Nb3Cr2 (I4/mmm)

This crystal was modelled from V3Cr2 (I4/mmm) by replacing V by Nb.

Method
We optimised the atoms and lattice with plane-wave r2SCAN in VASP, keeping the symmetry. We then ran RPA@r2SCAN (VASP) on the result. For comparison we relaxed it with PBEsol (VASP) and the machine-learned potential SevenNet-l3i5.

Computing times, on virtual CPUs of a shared Intel Xeon server
Method | k-points | One run
r2SCAN (VASP) | 13×13×13 | 3.6 min on 2 CPUs
PBEsol (VASP) | 13×13×13 | 2 min on 2 CPUs
r2SCAN+rVV10 (VASP) | 13×13×13 | 10 min on 1 CPU
HLE17 (VASP) | 13×13×13 | 14 min on 1 CPU
RPA@r2SCAN (VASP) | n/a | 2.2 h on 16 CPUs
SevenNet-l3i5 | n/a | under 1 s on 1 CPU
One run is the wall time to compute the 5-atom cell from scratch, at fixed geometry with those k-points, plus any analysis of its bands, orbitals and charges, which differs between methods. The RPA's time for a cell covers about twenty starts of its program, on the primitive cell and several k-meshes, which count as one run.

The properties listed below are for a state with no moment on Cr. The RPA's numerical error is about 5 meV per atom in a crystal with a clear gap and 15 in one without, or at times three times that, so it doesn't resolve smaller differences. Its formation energies count from magnetic elements whose own energies can be 0.1 to 0.2 eV per atom off. The density of states is a broadened average over interpolated bands, and can be 20% or more from the value at the Fermi level itself.

Structure
data_Nb3Cr2
_symmetry_space_group_name_H-M 'I4/mmm'
_symmetry_Int_Tables_number 139
_cell_length_a 3.111
_cell_length_b 3.111
_cell_length_c 15.824
_cell_angle_alpha 90
_cell_angle_beta 90
_cell_angle_gamma 90
loop_
_atom_site_label
_atom_site_fract_x
_atom_site_fract_y
_atom_site_fract_z
Nb1 0 0 0
Nb2 0 0 0.1917
Cr1 0 0 0.4012

Properties
Property | Method and value
Formation energy (eV/atom) | r2SCAN gives 0.155, PBEsol gives 0.051, RPA@r2SCAN gives 0.056, SevenNet-l3i5 gives 0.116
Volume per atom (Å³) | r2SCAN gives 15.31, PBEsol gives 14.95, SevenNet-l3i5 gives 15.70
Bulk modulus (GPa) | SevenNet-l3i5 gives 177
Density of states at E_F (states/eV per atom) | r2SCAN gives 1.01, PBEsol gives 0.97

It has no band gap in r2SCAN, and the states at the Fermi level are mainly Cr d and Nb d.

Stability
At 0 K, SevenNet-l3i5 finds no imaginary vibration in a supercell of 80 atoms. In r2SCAN it is unstable against its elements.